Relaxed structures: W4Mo

Films of W4Mo with (110) faces were cut to different thicknesses. Each has the bulk's composition, and bare surfaces. Indices refer to the conventional cell of the ordered crystal (C2/m). On the cubic axes of the simpler crystal in which Mo and W aren't told apart, (110) is of the type {321}. The in-plane lattice was held at the bulk's, and all atoms relaxed.

W4Mo (C2/m), relaxed in PBE (VASP):
{"group": "C2/m", "cell": {"a": 13.125, "b": 4.496, "c": 2.755, "beta": 98.02}, "sites": [["Mo", "2b", 0, 0.5, 0], ["W", "4i", 0.0999, 0, 0.3981], ["W", "4i", 0.1999, 0.5, 0.8]]}

The (110) surface of W4Mo (C2/m), 4.2 Å film, relaxed in PBE (VASP):
5
Lattice="2.7551 0 0 -0.9153 6.8761 0 0 0 16.4004" pbc="T T F"
W 1.028 1.22 6.741
W 0.036 3.671 7.377
Mo 1.84 6.141 8.2
W 1.804 1.735 9.024
W 0.812 4.186 9.659

The (110) surface of W4Mo (C2/m), 8.5 Å film, relaxed in PBE (VASP):
10
Lattice="2.7551 0 0 -0.9153 6.8761 0 0 0 20.6495" pbc="T T F"
W 0.986 1.307 6.688
W 0.04 3.703 7.44
Mo 1.815 6.136 8.141
W 1.821 1.719 9.044
W 0.919 4.192 9.9
W 0.005 6.62 10.75
W 0.018 2.218 11.605
Mo 1.865 4.676 12.508
W 1.8 0.233 13.209
W 0.854 2.629 13.962

The (110) surface of W4Mo (C2/m), 12.7 Å film, relaxed in PBE (VASP):
15
Lattice="2.7551 0 0 -0.9153 6.8761 0 0 0 24.8985" pbc="T T F"
W 0.974 1.296 6.681
W 0.048 3.695 7.445
Mo 1.834 6.142 8.145
W 1.831 1.722 9.054
W 0.909 4.186 9.892
W -0.018 6.631 10.738
W 0.003 2.222 11.614
Mo 1.84 4.671 12.449
W 1.836 0.244 13.284
W 0.943 2.711 14.161
W 0.016 5.156 15.007
W 0.008 0.744 15.845
Mo 1.846 3.2 16.754
W 0.877 5.647 17.454
W 0.866 1.17 18.218
